Relaxed structures: HfZrC2

One point defect at a time was put into HfZrC2: C vacancy; Zr vacancy. The perfect cell has 28 atoms. Its lattice was held, and the atoms relaxed.

A neutral C vacancy in HfZrC2 (R-3m), 28-atom cell, relaxed in PBE (Quantum ESPRESSO):
{"group": "R3", "cell": {"a": 8.756, "c": 16.209}, "sites": [["C", "3a", 0, 0, 0.6775], ["C", "9b", 0.0442, 0.8072, 0.3447], ["C", "9b", 0.0504, 0.8093, 0.846], ["C", "9b", 0.1408, 0.4296, 0.677], ["C", "9b", 0.1427, 0.4257, 0.1799], ["Hf", "3a", 0, 0, 0.9298], ["Hf", "9b", 0.0441, 0.8085, 0.5946], ["Hf", "9b", 0.1347, 0.4188, 0.9309], ["Zr", "3a", 0, 0, 0.4272], ["Zr", "9b", 0.0494, 0.8015, 0.0929], ["Zr", "9b", 0.1417, 0.4313, 0.4293]]}

A neutral Zr vacancy in HfZrC2 (R-3m), 28-atom cell, relaxed in PBE (Quantum ESPRESSO):
{"group": "R-3", "cell": {"a": 8.756, "c": 16.209}, "sites": [["C", "6c", 0, 0, 0.2466], ["C", "18f", 0.0436, 0.8074, 0.4169], ["C", "18f", 0.0508, 0.8005, 0.9122], ["Hf", "3b", 0, 0, 0.5], ["Hf", "18f", 0.0495, 0.8143, 0.164], ["Zr", "18f", 0.0501, 0.8083, 0.6665]]}
